Relaxed structures: In5AlAs3Sb3

One point defect at a time was put into In5AlAs3Sb3: As vacancy (site 2 of 3); Sb-on-As antisite (site 2 of 3); In-on-Sb antisite (site 2 of 3). The perfect cell has 36 atoms. Its lattice was held, and the atoms relaxed.

In5AlAs3Sb3 (P3m1), relaxed in r2SCAN (VASP):
{"group": "P3m1", "cell": {"a": 4.438, "c": 21.723}, "sites": [["Al", "1b", "1/3", "2/3", 0.0465], ["As", "1a", 0, 0, 0.4988], ["As", "1b", "1/3", "2/3", 0.1596], ["As", "1c", "2/3", "1/3", 0.8381], ["In", "1a", 0, 0, 0.3774], ["In", "1a", 0, 0, 0.8763], ["In", "1b", "1/3", "2/3", 0.5367], ["In", "1c", "2/3", "1/3", 0.1975], ["In", "1c", "2/3", "1/3", 0.7168], ["Sb", "1a", 0, 0, 0.0072], ["Sb", "1b", "1/3", "2/3", 0.6671], ["Sb", "1c", "2/3", "1/3", 0.328]]}

In5AlAs3Sb3 (P3m1), relaxed in PBEsol (VASP):
{"group": "P3m1", "cell": {"a": 4.421, "c": 21.621}, "sites": [["Al", "1c", "2/3", "1/3", 0.9537], ["As", "1a", 0, 0, 0.501], ["As", "1b", "1/3", "2/3", 0.1619], ["As", "1c", "2/3", "1/3", 0.84], ["In", "1a", 0, 0, 0.1239], ["In", "1a", 0, 0, 0.6226], ["In", "1b", "1/3", "2/3", 0.2834], ["In", "1b", "1/3", "2/3", 0.8023], ["In", "1c", "2/3", "1/3", 0.4633], ["Sb", "1a", 0, 0, 0.993], ["Sb", "1b", "1/3", "2/3", 0.672], ["Sb", "1c", "2/3", "1/3", 0.333]]}

A neutral As vacancy (site 2 of 3) in In5AlAs3Sb3 (P3m1), 36-atom cell, relaxed in r2SCAN (VASP):
{"group": "P31m", "cell": {"a": 7.686, "c": 21.723}, "sites": [["Al", "3c", 0, 0.665, 0.9514], ["As", "2b", "1/3", "2/3", 0.5054], ["As", "3c", 0, 0.334, 0.1657], ["As", "3c", 0, 0.6613, 0.8371], ["In", "1a", 0, 0, 0.1252], ["In", "1a", 0, 0, 0.5758], ["In", "2b", "1/3", "2/3", 0.1255], ["In", "2b", "1/3", "2/3", 0.6271], ["In", "3c", 0, 0.3248, 0.7964], ["In", "3c", 0, 0.3318, 0.2888], ["In", "3c", 0, 0.6799, 0.4739], ["Sb", "1a", 0, 0, 0.9918], ["Sb", "2b", "1/3", "2/3", 0.993], ["Sb", "3c", 0, 0.3005, 0.664], ["Sb", "3c", 0, 0.6687, 0.3408]]}

A neutral As vacancy (site 2 of 3) in In5AlAs3Sb3 (P3m1), 36-atom cell, relaxed in PBEsol (VASP):
{"group": "P31m", "cell": {"a": 7.658, "c": 21.621}, "sites": [["Al", "3c", 0, 0.6647, 0.9516], ["As", "2b", "1/3", "2/3", 0.506], ["As", "3c", 0, 0.3339, 0.1654], ["As", "3c", 0, 0.6605, 0.8365], ["In", "1a", 0, 0, 0.1255], ["In", "1a", 0, 0, 0.57], ["In", "2b", "1/3", "2/3", 0.1259], ["In", "2b", "1/3", "2/3", 0.6282], ["In", "3c", 0, 0.324, 0.7966], ["In", "3c", 0, 0.331, 0.2884], ["In", "3c", 0, 0.681, 0.4745], ["Sb", "1a", 0, 0, 0.9918], ["Sb", "2b", "1/3", "2/3", 0.9934], ["Sb", "3c", 0, 0.2926, 0.6638], ["Sb", "3c", 0, 0.6681, 0.3415]]}

A neutral Sb-on-As antisite (site 2 of 3) in In5AlAs3Sb3 (P3m1), 36-atom cell, relaxed in r2SCAN (VASP):
{"group": "P31m", "cell": {"a": 7.686, "c": 21.723}, "sites": [["Al", "3c", 0, 0.667, 0.9541], ["As", "2b", "1/3", "2/3", 0.5012], ["As", "3c", 0, 0.3328, 0.1608], ["As", "3c", 0, 0.668, 0.8413], ["In", "1a", 0, 0, 0.1231], ["In", "1a", 0, 0, 0.63], ["In", "2b", "1/3", "2/3", 0.1234], ["In", "2b", "1/3", "2/3", 0.6229], ["In", "3c", 0, 0.3327, 0.2817], ["In", "3c", 0, 0.3353, 0.8041], ["In", "3c", 0, 0.6517, 0.4606], ["Sb", "1a", 0, 0, 0.5017], ["Sb", "1a", 0, 0, 0.9928], ["Sb", "2b", "1/3", "2/3", 0.9928], ["Sb", "3c", 0, 0.3374, 0.674], ["Sb", "3c", 0, 0.6651, 0.3309]]}

A neutral Sb-on-As antisite (site 2 of 3) in In5AlAs3Sb3 (P3m1), 36-atom cell, relaxed in PBEsol (VASP):
{"group": "P31m", "cell": {"a": 7.658, "c": 21.621}, "sites": [["Al", "3c", 0, 0.667, 0.9543], ["As", "2b", "1/3", "2/3", 0.5012], ["As", "3c", 0, 0.3328, 0.1607], ["As", "3c", 0, 0.6681, 0.8409], ["In", "1a", 0, 0, 0.1232], ["In", "1a", 0, 0, 0.63], ["In", "2b", "1/3", "2/3", 0.1235], ["In", "2b", "1/3", "2/3", 0.6229], ["In", "3c", 0, 0.3327, 0.2818], ["In", "3c", 0, 0.3354, 0.804], ["In", "3c", 0, 0.6519, 0.4606], ["Sb", "1a", 0, 0, 0.5017], ["Sb", "1a", 0, 0, 0.993], ["Sb", "2b", "1/3", "2/3", 0.993], ["Sb", "3c", 0, 0.3375, 0.674], ["Sb", "3c", 0, 0.6651, 0.331]]}

A neutral In-on-Sb antisite (site 2 of 3) in In5AlAs3Sb3 (P3m1), 36-atom cell, spin-polarized, relaxed in r2SCAN (VASP):
{"group": "P31m", "cell": {"a": 7.686, "c": 21.723}, "sites": [["Al", "3c", 0, 0.3357, 0.9556], ["As", "1a", 0, 0, 0.1621], ["As", "2b", "1/3", "2/3", 0.1616], ["As", "3c", 0, 0.3351, 0.8431], ["As", "3c", 0, 0.6648, 0.4981], ["In", "1a", 0, 0, 0.2829], ["In", "1a", 0, 0, 0.6808], ["In", "1a", 0, 0, 0.8061], ["In", "2b", "1/3", "2/3", 0.2826], ["In", "2b", "1/3", "2/3", 0.8045], ["In", "3c", 0, 0.3311, 0.4606], ["In", "3c", 0, 0.6671, 0.1245], ["In", "3c", 0, 0.6774, 0.6187], ["Sb", "2b", "1/3", "2/3", 0.6718], ["Sb", "3c", 0, 0.3335, 0.331], ["Sb", "3c", 0, 0.6684, 0.9941]]}

A neutral In-on-Sb antisite (site 2 of 3) in In5AlAs3Sb3 (P3m1), 36-atom cell, spin-polarized, relaxed in PBEsol (VASP):
{"group": "P31m", "cell": {"a": 7.658, "c": 21.621}, "sites": [["Al", "3c", 0, 0.336, 0.9557], ["As", "1a", 0, 0, 0.1621], ["As", "2b", "1/3", "2/3", 0.1615], ["As", "3c", 0, 0.3354, 0.8425], ["As", "3c", 0, 0.6646, 0.4981], ["In", "1a", 0, 0, 0.2831], ["In", "1a", 0, 0, 0.6814], ["In", "1a", 0, 0, 0.8066], ["In", "2b", "1/3", "2/3", 0.2827], ["In", "2b", "1/3", "2/3", 0.8038], ["In", "3c", 0, 0.3307, 0.4608], ["In", "3c", 0, 0.6672, 0.1246], ["In", "3c", 0, 0.6789, 0.619], ["Sb", "2b", "1/3", "2/3", 0.6715], ["Sb", "3c", 0, 0.3336, 0.3311], ["Sb", "3c", 0, 0.6687, 0.9942]]}
